Relaxed structures: TaTiCo6Al4

Biaxial strain was applied to TaTiCo6Al4 in the (001) plane. Positive strain is tensile. Indices refer to the conventional cell of the ordered crystal (Pmm2). The atoms and the rest of the lattice relaxed, so that the only stress is the imposed one.

TaTiCo6Al4 (Pmm2), -0.5% biaxial strain in the (001) plane, spin-polarized, relaxed in PBE:
{"group": "Pmm2", "cell": {"a": 2.933, "b": 5.791, "c": 8.78}, "sites": [["Al", "1a", 0, 0, 0.1679], ["Al", "1a", 0, 0, 0.5023], ["Al", "1b", 0, 0.5, 0.5032], ["Al", "1b", 0, 0.5, 0.8291], ["Co", "2h", 0.5, 0.2472, 0.6666], ["Co", "2h", 0.5, 0.248, 0.9977], ["Co", "2h", 0.5, 0.2499, 0.3364], ["Ta", "1b", 0, 0.5, 0.169], ["Ti", "1a", 0, 0, 0.8271]]}

TaTiCo6Al4 (Pmm2), -1% biaxial strain in the (001) plane, spin-polarized, relaxed in PBE:
{"group": "Pmm2", "cell": {"a": 2.919, "b": 5.762, "c": 8.823}, "sites": [["Al", "1a", 0, 0, 0.1678], ["Al", "1a", 0, 0, 0.5027], ["Al", "1b", 0, 0.5, 0.5029], ["Al", "1b", 0, 0.5, 0.8293], ["Co", "2h", 0.5, 0.2478, 0.6665], ["Co", "2h", 0.5, 0.2478, 0.9973], ["Co", "2h", 0.5, 0.2492, 0.3367], ["Ta", "1b", 0, 0.5, 0.1691], ["Ti", "1a", 0, 0, 0.8269]]}

TaTiCo6Al4 (Pmm2), -1.5% biaxial strain in the (001) plane, spin-polarized, relaxed in PBE:
{"group": "Pmm2", "cell": {"a": 2.904, "b": 5.733, "c": 8.87}, "sites": [["Al", "1a", 0, 0, 0.1677], ["Al", "1a", 0, 0, 0.5032], ["Al", "1b", 0, 0.5, 0.5025], ["Al", "1b", 0, 0.5, 0.8295], ["Co", "2h", 0.5, 0.2476, 0.9969], ["Co", "2h", 0.5, 0.2484, 0.6665], ["Co", "2h", 0.5, 0.2484, 0.3372], ["Ta", "1b", 0, 0.5, 0.1693], ["Ti", "1a", 0, 0, 0.8267]]}

TaTiCo6Al4 (Pmm2), -1.5% biaxial strain in the (001) plane, other dimensions held, spin-polarized, relaxed in PBE:
{"group": "Pmm2", "cell": {"a": 2.904, "b": 5.733, "c": 8.739}, "sites": [["Al", "1a", 0, 0, 0.1681], ["Al", "1a", 0, 0, 0.5025], ["Al", "1b", 0, 0.5, 0.5032], ["Al", "1b", 0, 0.5, 0.829], ["Co", "2h", 0.5, 0.2474, 0.997], ["Co", "2h", 0.5, 0.2479, 0.6663], ["Co", "2h", 0.5, 0.2488, 0.3372], ["Ta", "1b", 0, 0.5, 0.169], ["Ti", "1a", 0, 0, 0.8271]]}
